Trigonal AgTePSe from first principles

AgTePSe was built from CuTeAsSe (R3m) by replacing As by P, then replacing Cu by Ag.

How was it computed?
We optimised the atoms and lattice with plane-wave r2SCAN in VASP, keeping the symmetry. We then ran the hybrid HSE06 (VASP) on the result. For comparison we relaxed it with PBEsol (ABINIT).

Computing times, on virtual CPUs of a shared Intel Xeon server
Method | k-points | One run
r2SCAN (VASP) | 8×8×8 | not given
r2SCAN (GPAW) | 8×8×8 | 2.8 min on 6 CPUs
PBEsol (ABINIT) | 8×8×8 | not given
SCAN+rVV10 (VASP) | 8×8×8 | not given
HSEsol (VASP) | 4×4×4 | not given
HSE06 (VASP) | 4×4×4 | not given
RPA@r2SCAN (VASP) | n/a | not given
One run is the wall time to compute the 4-atom cell from scratch, at fixed geometry with those k-points, plus any analysis of its bands, orbitals and charges, which differs between methods. Semilocal runs correct the energies, forces and stresses of HSE06 (VASP) for a coarse k-mesh, and a single run's time leaves them out. The RPA's time for a cell covers about twenty starts of its program, on the primitive cell and several k-meshes, which count as one run.

A machine-learned potential finds that this structure, once disturbed, distorts and gains at least 66 meV per atom. Spin-orbit coupling is left out of the properties listed below, though the crystal holds Te. The formation energy's elemental references include orthorhombic P. The HSE06 k-mesh is coarse, which can put its gap about 0.1 eV off.

Where are the atoms?
The crystal is trigonal (R3m). Its primitive cell in extended XYZ format, in Å:
4
Lattice="2.247 3.8919 0 -2.247 3.8919 0 0 -2.5946 6.3156" pbc="T T T"
Ag 0 5.189 6.287
P 0 2.595 3.233
Se 0 5.189 3.646
Te 0 2.595 0.796

Ag has 1 Se at 2.64 and 3 Te at 2.72 Å.

What does the calculation predict?
Property | r2SCAN | HSE06 | PBEsol
Band gap (eV) | 0.22 | 0.33 | 0.17
Formation energy (eV/atom) | 0.126 | n/a | 0.147
Volume per atom (Å³) | 27.62 | n/a | 26.79
Harmonic-mean electron mass (m_e) | n/a | 0.066 | n/a
Harmonic-mean hole mass (m_e) | n/a | 0.06 | n/a

The r2SCAN gap is so narrow that the bands may be crossed or inverted. mBJ in the program VASP has no result, as it failed a test of convergence.

What is known of its stability?
At 0 K, the machine-learned potential PET-MAD-S 1.6 finds it unstable, with imaginary vibration at the zone centre (down to 117i cm⁻¹). In r2SCAN it is unstable against its elements. The RPA's numerical error is about 5 meV per atom in a crystal with a clear gap and 15 in one without, or at times three times that, so it doesn't resolve smaller differences. In RPA@r2SCAN (VASP), at the r2SCAN geometry, this crystal's formation energy from the elements is 0.168 eV/atom.